Relaxed structures: Cd2HgSTe2

In Cd2HgSTe2, a fraction x of the S atoms was replaced by Se. Every composition used one cell of 12 atoms with 2 of these sites, and the atoms and the lattice relaxed.

Cd2HgSTe2 (Imm2), relaxed in rev-vdW-DF2 (CP2K):
{"group": "Imm2", "cell": {"a": 4.541, "b": 4.553, "c": 19.018}, "sites": [["Cd", "2a", 0, 0, 0.3327], ["Cd", "2a", 0, 0, 0.6535], ["Hg", "2a", 0, 0, 0.0132], ["S", "2b", 0, 0.5, 0.0853], ["Te", "2b", 0, 0.5, 0.4223], ["Te", "2b", 0, 0.5, 0.743]]}

Cd4Hg2SeSTe4 (C2), relaxed in PBEsol (VASP):
{"group": "C2", "cell": {"a": 6.347, "b": 18.87, "c": 6.348, "beta": 90.02}, "sites": [["Cd", "4c", 0.2426, 0.9064, 0.2589], ["Cd", "4c", 0.2493, 0.583, 0.2464], ["Hg", "4c", 0.2458, 0.7598, 0.7431], ["S", "2b", 0, 0.8341, 0.5], ["Se", "2a", 0, 0.3352, 0], ["Te", "2a", 0, 0.6723, 0], ["Te", "2a", 0, 0.9942, 0], ["Te", "2b", 0, 0.1706, 0.5], ["Te", "2b", 0, 0.4954, 0.5]]}

Cd4Hg2SeSTe4 (C2), relaxed in rev-vdW-DF2 (CP2K):
{"group": "C2", "cell": {"a": 6.472, "b": 19.186, "c": 6.471, "beta": 90.11}, "sites": [["Cd", "4c", 0.2425, 0.0935, 0.7406], ["Cd", "4c", 0.2496, 0.4173, 0.7533], ["Hg", "4c", 0.2455, 0.2396, 0.2567], ["S", "2b", 0, 0.1653, 0.5], ["Se", "2a", 0, 0.6643, 0], ["Te", "2a", 0, 0.0062, 0], ["Te", "2a", 0, 0.3284, 0], ["Te", "2b", 0, 0.5049, 0.5], ["Te", "2b", 0, 0.8299, 0.5]]}

Cd2HgSeTe2 (started in Imm2), relaxed in rev-vdW-DF2 (CP2K):
{"group": "C2", "cell": {"a": 6.511, "b": 19.362, "c": 4.601, "beta": 134.95}, "sites": [["Cd", "2a", 0, 0.3408, 0], ["Cd", "2a", 0, 0.6672, 0], ["Hg", "2a", 0, 0.9925, 0], ["Se", "2b", 0, 0.415, 0.5], ["Te", "2b", 0, 0.0805, 0.5], ["Te", "2b", 0, 0.7541, 0.5]]}
